Relaxed structures: Sn

In pure Sn, a fraction x of the Sn atoms was replaced by Si. Every composition used one cell of 6 atoms, and the atoms and the lattice relaxed.

Sn2Si (I41/amd), relaxed in PBEsol (VASP):
{"group": "I4_1/amd", "origin": 2, "cell": {"a": 5.449, "c": 9.259}, "sites": [["Si", "4b", 0, 0.25, 0.375], ["Sn", "8e", 0, 0.25, 0.0692]]}

Sn2Si (I41/amd), relaxed in LDA (GPAW):
{"group": "I4_1/amd", "origin": 2, "cell": {"a": 5.405, "c": 9.158}, "sites": [["Si", "4b", 0, 0.25, 0.375], ["Sn", "8e", 0, 0.25, 0.0679]]}

SnSi2 (I41/amd), relaxed in PBEsol (VASP):
{"group": "I4_1/amd", "origin": 2, "cell": {"a": 4.989, "c": 9.246}, "sites": [["Si", "8e", 0, 0.25, 0.2446], ["Sn", "4a", 0, 0.25, 0.875]]}

SnSi5 (I-4m2), relaxed in PBEsol (VASP):
{"group": "I-4m2", "cell": {"a": 4.852, "c": 8.833}, "sites": [["Si", "2a", 0, 0, 0], ["Si", "4e", 0, 0, 0.3645], ["Si", "4f", 0, 0.5, 0.106], ["Sn", "2d", 0, 0.5, 0.75]]}
